Relaxed structures: MnPd5Si

One point defect at a time was put into MnPd5Si: Mn-on-Si antisite; Pd vacancy (11-fold site). The perfect cell has 28 atoms. Its lattice was held, and the atoms relaxed.

MnPd5Si (P4/mmm), spin-polarized, relaxed in r2SCAN:
{"group": "P4/mmm", "cell": {"a": 3.929, "c": 6.81}, "sites": [["Mn", "1a", 0, 0, 0], ["Pd", "1c", 0.5, 0.5, 0], ["Pd", "4i", 0, 0.5, 0.2911], ["Si", "1d", 0.5, 0.5, 0.5]]}

A neutral Mn-on-Si antisite in MnPd5Si (P4/mmm), 28-atom cell, spin-polarized, relaxed in r2SCAN:
{"group": "I4/mmm", "cell": {"a": 7.858, "c": 13.621}, "sites": [["Mn", "2b", 0, 0, 0.5], ["Mn", "8f", 0.25, 0.25, 0.25], ["Pd", "4d", 0, 0.5, 0.25], ["Pd", "4e", 0, 0, 0.2522], ["Pd", "16n", 0, 0.2483, 0.1045], ["Pd", "16n", 0, 0.2567, 0.3921], ["Si", "2a", 0, 0, 0], ["Si", "4c", 0, 0.5, 0]]}

A neutral Mn-on-Si antisite in MnPd5Si (P4/mmm), 28-atom cell, spin-polarized, relaxed in PBEsol:
{"group": "I4/mmm", "cell": {"a": 7.781, "c": 13.5}, "sites": [["Mn", "2b", 0, 0, 0.5], ["Mn", "8f", 0.25, 0.25, 0.25], ["Pd", "4d", 0, 0.5, 0.25], ["Pd", "4e", 0, 0, 0.2517], ["Pd", "16n", 0, 0.2488, 0.1057], ["Pd", "16n", 0, 0.255, 0.3917], ["Si", "2a", 0, 0, 0], ["Si", "4c", 0, 0.5, 0]]}
